Relaxed structures: MgGa5

The amount of Ca in MgGa5 was varied, by putting it in place of one Mg atom in cells of 48 and 24 atoms. In each cell the atoms and the lattice relaxed.

MgGa5 (R32), relaxed in HSE12s:
{"group": "R32", "cell": {"a": 5.195, "c": 14.397}, "sites": [["Ga", "6c", 0, 0, 0.338], ["Ga", "9e", 0, 0.6664, 0.5], ["Mg", "3a", 0, 0, 0]]}

MgGa5 (R32), relaxed in HSE06:
{"group": "R32", "cell": {"a": 5.194, "c": 14.396}, "sites": [["Ga", "6c", 0, 0, 0.338], ["Ga", "9e", 0, 0.6665, 0.5], ["Mg", "3a", 0, 0, 0]]}

Ca substituting for Mg in MgGa5 (R32), 12.5% Ca, relaxed in PBEsol:
{"group": "R32", "cell": {"a": 10.291, "c": 28.563}, "sites": [["Ca", "3a", 0, 0, 0], ["Ga", "6c", 0, 0, 0.1659], ["Ga", "6c", 0, 0, 0.3269], ["Ga", "18f", 0.0015, 0.8238, 0.0854], ["Ga", "18f", 0.0042, 0.314, 0.9213], ["Ga", "18f", 0.0057, 0.4984, 0.1706], ["Ga", "18f", 0.0108, 0.8431, 0.4171], ["Ga", "18f", 0.0189, 0.5289, 0.332], ["Ga", "18f", 0.0257, 0.8482, 0.2453], ["Mg", "3b", 0, 0, 0.5], ["Mg", "9d", 0, 0.4813, 0], ["Mg", "9e", 0, 0.4997, 0.5]]}

Ca substituting for Mg in MgGa5 (R32), 25% Ca, relaxed in PBEsol:
{"group": "R32", "cell": {"a": 10.311, "c": 14.352}, "sites": [["Ca", "3a", 0, 0, 0], ["Ga", "6c", 0, 0, 0.3416], ["Ga", "9e", 0, 0.1658, 0.5], ["Ga", "9e", 0, 0.656, 0.5], ["Ga", "18f", 0.0059, 0.1711, 0.1708], ["Ga", "18f", 0.0099, 0.4941, 0.3375], ["Mg", "9d", 0, 0.5126, 0]]}

Ca substituting for Mg in MgGa5 (R32), 25% Ca, relaxed in HSE12s:
{"group": "R32", "cell": {"a": 10.46, "c": 14.546}, "sites": [["Ca", "3a", 0, 0, 0], ["Ga", "6c", 0, 0, 0.3427], ["Ga", "9e", 0, 0.1654, 0.5], ["Ga", "9e", 0, 0.6528, 0.5], ["Ga", "18f", 0.0089, 0.1729, 0.1712], ["Ga", "18f", 0.0123, 0.4927, 0.3381], ["Mg", "9d", 0, 0.5157, 0]]}

Ca substituting for Mg in MgGa5 (R32), 25% Ca, relaxed in HSE06:
{"group": "R32", "cell": {"a": 10.454, "c": 14.54}, "sites": [["Ca", "3a", 0, 0, 0], ["Ga", "6c", 0, 0, 0.3427], ["Ga", "9e", 0, 0.1656, 0.5], ["Ga", "9e", 0, 0.6534, 0.5], ["Ga", "18f", 0.0083, 0.1724, 0.1713], ["Ga", "18f", 0.0119, 0.4928, 0.3381], ["Mg", "9d", 0, 0.5154, 0]]}
